TiW2SnS8 (C2/m)

This crystal was modelled from TiMo2SnS8 (C2/m; itself made from SnS2 by substitution) by replacing Mo by W.

Method
Structure relaxed by r2SCAN in the program VASP. Relaxed separately: PBE (GPAW) and the machine-learned potential PET-MAD-S 1.6.

Computing times, on virtual CPUs of a shared server
Method | k-points | One run
r2SCAN (VASP) | 6×6×5 | not given
r2SCAN (GPAW) | 6×6×5 | 6.2 min on 8 CPUs
PBE (GPAW) | 6×6×5 | 2.5 min on 8 CPUs
r2SCAN+rVV10 (VASP) | 6×6×5 | not given
PET-MAD-S 1.6 | n/a | under 1 s on 1 CPU
One run is the wall time to compute the 12-atom cell from scratch, at fixed geometry with those k-points, plus any analysis of its bands, orbitals and charges, which differs between methods.

A machine-learned potential finds that this structure, once disturbed, distorts and gains at least 13 meV per atom. The density of states is a broadened average over interpolated bands, and can be 20% or more from the value at the Fermi level itself. The formation energy's elemental references include the S8 molecule.

Properties
Property | r2SCAN | PBE | PET-MAD-S 1.6
Formation energy (eV/atom) | −0.764 | −0.665 | −0.817
Volume per atom (Å³) | 20.82 | 21.20 | 20.54
Bulk modulus (GPa) | n/a | n/a | 45
Density of states within 0.4 eV of E_F (states/eV per atom) | 0.39 | 0.42 | n/a

It has no band gap in r2SCAN, and the states at the Fermi level are mainly W d and S p. The tight-binding model GFN1-xTB disagrees on the volume per atom, giving 18.52 Å³.

Stability
At 0 K, PET-MAD-S 1.6 finds it unstable, with imaginary vibration at the zone centre (down to 133i cm⁻¹).

Structure
The crystal is monoclinic (C2/m). Its primitive cell in POSCAR format:
TiW2SnS8
1.0
-3.33 -5.9002 -0.006
3.33 -5.9002 -0.006
0 3.8949 6.3625
S Ti W Sn
8 1 2 1
Direct
0.2425 0.2425 0.2293
0.7442 0.2301 0.2213
0.2301 0.7442 0.2213
0.2583 0.2583 0.7705
0.7575 0.7575 0.7707
0.2558 0.7699 0.7787
0.7699 0.2558 0.7787
0.7417 0.7417 0.2295
0.5 0.5 0
0 0.5 0
0.5 0 0
0.5 0.5 0.5